Relaxed structures: ScAlCTe

One point defect at a time was put into ScAlCTe: Al vacancy; Sc vacancy; H interstitial. The perfect cell has 28 atoms. Its lattice was held, and the atoms relaxed.

A neutral Al vacancy in ScAlCTe (R3m), 28-atom cell, spin-polarized, relaxed in PBEsol (GPAW):
{"group": "R3", "cell": {"a": 10.041, "c": 20.486}, "sites": [["Al", "9b", 0.0531, 0.2422, 0.141], ["Al", "9b", 0.1408, 0.7179, 0.4728], ["C", "3a", 0, 0, 0.5936], ["C", "9b", 0.0472, 0.2364, 0.2333], ["C", "9b", 0.1421, 0.7124, 0.5651], ["Sc", "3a", 0, 0, 0.9206], ["Sc", "9b", 0.0484, 0.2404, 0.5889], ["Sc", "9b", 0.1417, 0.7135, 0.9247], ["Te", "3a", 0, 0, 0.0674], ["Te", "9b", 0.0527, 0.2416, 0.7332], ["Te", "9b", 0.162, 0.7095, 0.0719]]}

A neutral Sc vacancy in ScAlCTe (R3m), 28-atom cell, spin-polarized, relaxed in PBEsol (GPAW):
{"group": "R3", "cell": {"a": 10.041, "c": 20.486}, "sites": [["Al", "3a", 0, 0, 0.0439], ["Al", "9b", 0.0422, 0.2224, 0.7107], ["Al", "9b", 0.136, 0.7244, 0.0483], ["C", "3a", 0, 0, 0.1365], ["C", "9b", 0.0402, 0.2307, 0.8031], ["C", "9b", 0.0904, 0.739, 0.1373], ["Sc", "9b", 0.0223, 0.2184, 0.1658], ["Sc", "9b", 0.1467, 0.7045, 0.497], ["Te", "3a", 0, 0, 0.6301], ["Te", "9b", 0.0508, 0.2352, 0.3133], ["Te", "9b", 0.1486, 0.7222, 0.6394]]}

A neutral H interstitial in ScAlCTe (R3m), 28-atom cell, relaxed in PBEsol (GPAW):
29
Lattice="3.7953 4.3824 6.8288 -5.6929 1.0956 6.8288 1.8976 -5.478 6.8288" pbc="T T T"
Al -0.064 -0.001 1.984
Sc 1.905 -1.106 6.436
Sc -1.899 -1.049 6.418
Sc -0.039 2.209 6.428
C 0.011 -2.166 6.886
C -1.961 1.139 6.892
C 1.858 1.067 6.888
C 3.713 4.362 6.917
Al -0.033 -2.157 8.783
Al -1.963 1.119 8.791
Al 1.835 1.107 8.785
Te -1.94 -3.251 10.28
Te 1.826 -3.278 10.304
Te -3.843 0.04 10.317
Te -0.057 0.026 10.282
Te 3.755 0.068 10.291
Te -1.921 3.307 10.294
Te 1.83 3.302 10.287
Sc -2.014 -3.409 13.215
Sc 0.05 0.155 13.211
Sc 3.75 0.017 13.254
Sc -1.952 3.289 13.255
C 1.836 -1.055 13.716
C -0.011 2.27 13.729
H -0.83 -1.715 13.821
C -1.821 -1.142 13.802
Al 1.852 -1.051 15.614
Al -0.023 2.255 15.626
Al -1.95 -1.063 15.75
